Relaxed structures: GaP

Biaxial strain was applied to GaP in the (001) plane. Positive strain is tensile. The atoms and the rest of the lattice relaxed, so that the only stress is the imposed one.

GaP (F-43m), -1.6% biaxial strain in the (001) plane, relaxed in PBEsol (Quantum ESPRESSO):
{"group": "I-4m2", "cell": {"a": 3.783, "c": 5.515}, "sites": [["Ga", "2a", 0, 0, 0], ["P", "2d", 0, 0.5, 0.75]]}

GaP (F-43m), -1.6% biaxial strain in the (001) plane, relaxed in AM05 (VASP):
{"group": "I-4m2", "cell": {"a": 3.785, "c": 5.515}, "sites": [["Ga", "2a", 0, 0, 0], ["P", "2d", 0, 0.5, 0.75]]}

GaP (F-43m), -1.6% biaxial strain in the (001) plane, relaxed in r2SCAN (VASP):
{"group": "I-4m2", "cell": {"a": 3.794, "c": 5.525}, "sites": [["Ga", "2a", 0, 0, 0], ["P", "2d", 0, 0.5, 0.75]]}

GaP (F-43m), -1.6% biaxial strain in the (001) plane, relaxed in PBE (SIESTA):
{"group": "I-4m2", "cell": {"a": 3.854, "c": 5.61}, "sites": [["Ga", "2a", 0, 0, 0], ["P", "2d", 0, 0.5, 0.75]]}

GaP (F-43m), -0.8% biaxial strain in the (001) plane, relaxed in AM05 (VASP):
{"group": "I-4m2", "cell": {"a": 3.816, "c": 5.477}, "sites": [["Ga", "2a", 0, 0, 0], ["P", "2d", 0, 0.5, 0.75]]}

GaP (F-43m), -0.8% biaxial strain in the (001) plane, relaxed in r2SCAN (VASP):
{"group": "I-4m2", "cell": {"a": 3.825, "c": 5.489}, "sites": [["Ga", "2a", 0, 0, 0], ["P", "2d", 0, 0.5, 0.75]]}

GaP (F-43m), -0.8% biaxial strain in the (001) plane, relaxed in PBE (SIESTA):
{"group": "I-4m2", "cell": {"a": 3.885, "c": 5.575}, "sites": [["Ga", "2a", 0, 0, 0], ["P", "2d", 0, 0.5, 0.75]]}

GaP (F-43m), +0.8% biaxial strain in the (001) plane, relaxed in AM05 (VASP):
{"group": "I-4m2", "cell": {"a": 3.877, "c": 5.402}, "sites": [["Ga", "2a", 0, 0, 0], ["P", "2d", 0, 0.5, 0.75]]}

GaP (F-43m), +0.8% biaxial strain in the (001) plane, relaxed in r2SCAN (VASP):
{"group": "I-4m2", "cell": {"a": 3.886, "c": 5.415}, "sites": [["Ga", "2a", 0, 0, 0], ["P", "2d", 0, 0.5, 0.75]]}

GaP (F-43m), +0.8% biaxial strain in the (001) plane, relaxed in PBE (SIESTA):
{"group": "I-4m2", "cell": {"a": 3.948, "c": 5.501}, "sites": [["Ga", "2a", 0, 0, 0], ["P", "2d", 0, 0.5, 0.75]]}

GaP (F-43m), +1.6% biaxial strain in the (001) plane, relaxed in AM05 (VASP):
{"group": "I-4m2", "cell": {"a": 3.908, "c": 5.364}, "sites": [["Ga", "2a", 0, 0, 0], ["P", "2d", 0, 0.5, 0.75]]}

GaP (F-43m), +1.6% biaxial strain in the (001) plane, relaxed in r2SCAN (VASP):
{"group": "I-4m2", "cell": {"a": 3.917, "c": 5.376}, "sites": [["Ga", "2a", 0, 0, 0], ["P", "2c", 0, 0.5, 0.25]]}

GaP (F-43m), +1.6% biaxial strain in the (001) plane, relaxed in PBE (SIESTA):
{"group": "I-4m2", "cell": {"a": 3.979, "c": 5.462}, "sites": [["Ga", "2a", 0, 0, 0], ["P", "2d", 0, 0.5, 0.75]]}

GaP (F-43m), +1.6% biaxial strain in the (001) plane, other dimensions held, relaxed in AM05 (VASP):
{"group": "I-4m2", "cell": {"a": 3.908, "c": 5.44}, "sites": [["Ga", "2a", 0, 0, 0], ["P", "2d", 0, 0.5, 0.75]]}

GaP (F-43m), +1.6% biaxial strain in the (001) plane, other dimensions held, relaxed in r2SCAN (VASP):
{"group": "I-4m2", "cell": {"a": 3.917, "c": 5.453}, "sites": [["Ga", "2a", 0, 0, 0], ["P", "2c", 0, 0.5, 0.25]]}

GaP (F-43m), +1.6% biaxial strain in the (001) plane, other dimensions held, relaxed in PBE (SIESTA):
{"group": "I-4m2", "cell": {"a": 3.979, "c": 5.539}, "sites": [["Ga", "2a", 0, 0, 0], ["P", "2d", 0, 0.5, 0.75]]}
